Computed properties of MoCo2PtSi5 (Cm)

This crystal was modelled from MoCo2NiSi5 (Cm; itself made from CoSi2 by substitution) by replacing Ni by Pt.

How was it computed?
r2SCAN: meta-GGA DFT (VASP), gave the structure
PBEsol: plane-wave DFT (VASP), relaxed for itself
MACE-MPA-0: machine-learned potential, relaxed for itself
BEEF-vdW: plane-wave DFT (VASP), at the r2SCAN geometry

Computing times, on virtual CPUs of a shared Intel Xeon server
Method | k-points | One run
r2SCAN (VASP) | 9×9×6 | not given
r2SCAN (GPAW) | 9×9×6 | 8.6 min on 8 CPUs
PBEsol (VASP) | 9×9×6 | not given
BEEF-vdW (VASP) | 9×9×6 | not given
HSE06 (VASP) | 8×8×6 | not given
MACE-MPA-0 | n/a | under 1 s on 1 CPU
One run is the wall time to compute the 9-atom cell from scratch, at fixed geometry with those k-points, plus any analysis of its bands, orbitals and charges, which differs between methods. HSE06 (VASP) takes its exact exchange from every second k-point along each axis.

The properties listed below are for a state with no moment on Co. BEEF-vdW is a GGA with nonlocal correlation for dispersion forces, fitted with surface chemistry in mind. The density of states is a broadened average over interpolated bands, and can be 20% or more from the value at the Fermi level itself.

Where are the atoms?
The crystal is monoclinic (Cm). Its primitive cell in extended XYZ format, in Å:
9
Lattice="2.7211 -1.9287 5.8771 2.7211 1.9287 5.8771 -5.5662 0 0.0576" pbc="T T T"
Si -1.471 0 5.802
Si -4.356 0 2.049
Si -1.275 0 1.987
Si 1.347 0 9.916
Si 4.006 0 9.832
Co -0.12 0 11.781
Co -0.032 0 3.955
Pt -0.117 0 7.903
Mo 1.398 0 5.833

What does the calculation predict?
Property | r2SCAN | PBEsol | MACE-MPA-0 | BEEF-vdW
Formation energy (eV/atom) | −0.378 | −0.486 | −0.355 | n/a
Volume per atom (Å³) | 14.09 | 14.01 | 14.58 | n/a
Bulk modulus (GPa) | n/a | n/a | 175 | n/a
Density of states at E_F (states/eV per atom) | 0.09 | 0.16 | n/a | 0.17

It has no band gap in r2SCAN, and the states at the Fermi level are mainly Mo d and Co d.

What is known of its stability?
At 0 K, MACE-MPA-0 finds no imaginary vibration in a supercell of 72 atoms.